Relaxed structures: In3Se2S

In a sheet of In3Se2S, a fraction x of the In atoms was replaced by Ga. Every composition used one cell of 12 atoms with 6 of these sites, and the atoms and the in-plane lattice relaxed.

A sheet of In3Se2S, relaxed in PBEsol (GPAW):
12
Lattice="3.9352 0 0 -1.9676 10.2079 0 0 0 18.4162" pbc="T T F"
Se 1.968 1.101 6.502
Se 0 4.573 6.511
S 1.968 7.933 6.709
In 1.968 3.396 7.801
In 1.968 10.186 7.835
In 0 6.833 7.854
In 0 0.026 10.6
In 1.968 3.372 10.568
In 0 6.81 10.623
S 1.968 1.139 11.732
Se 0 4.501 11.895
Se 1.968 7.967 11.932

A sheet of In2GaSe2S, relaxed in PBEsol (GPAW):
12
Lattice="3.8504 0 0 -1.9252 10.0191 0 0 0 18.2721" pbc="T T F"
Se 1.925 1.193 6.43
Se 0 4.418 6.617
S 1.925 7.764 6.689
Ga 1.925 3.297 7.709
In 0 0.018 7.763
In 0 6.71 7.935
In 1.925 3.306 10.322
In 0 0.024 10.516
Ga 0 6.67 10.546
S 1.925 1.159 11.664
Se 0 4.485 11.665
Se 1.925 7.707 11.728

A sheet of In3Ga3Se4S2, relaxed in PBEsol (GPAW):
12
Lattice="3.8034 0 0 -1.9017 9.9071 0 0 0 18.171" pbc="T T F"
Se 1.902 1.138 6.461
Se 0 4.37 6.523
S 1.902 7.705 6.659
Ga 1.902 3.273 7.651
In 0 0.007 7.855
In 0 6.62 7.884
In 1.902 3.28 10.26
Ga 0 0.003 10.457
Ga 0 6.619 10.487
S 1.902 1.032 11.46
Se 1.902 7.735 11.631
Se 0 4.446 11.651

A sheet of InGa5Se4S2, relaxed in PBEsol (GPAW):
12
Lattice="3.7329 0 0 -1.8664 9.7053 0 0 0 17.9687" pbc="T T F"
Se 1.866 1.154 6.354
Se 0 4.346 6.589
S 1.866 7.448 6.681
Ga 1.866 3.2 7.713
In 0 0.012 7.762
Ga 0 6.49 7.773
Ga 1.866 3.163 10.167
Ga 0 6.491 10.222
Ga 0 0.045 10.349
Se 0 4.276 11.344
S 1.866 1.111 11.352
Se 1.866 7.549 11.461

A sheet of Ga3Se2S, relaxed in PBEsol (GPAW):
12
Lattice="3.7021 0 0 -1.8511 9.5967 0 0 0 17.8676" pbc="T T F"
Se 1.851 1.032 6.483
Se 0 4.3 6.499
S 1.851 7.46 6.676
Ga 1.851 3.19 7.683
Ga 0 6.431 7.734
Ga 1.851 9.571 7.709
Ga 1.851 3.162 10.126
Ga 0 0.031 10.151
Ga 0 6.405 10.178
S 1.851 1.07 11.197
Se 0 4.229 11.344
Se 1.851 7.494 11.382
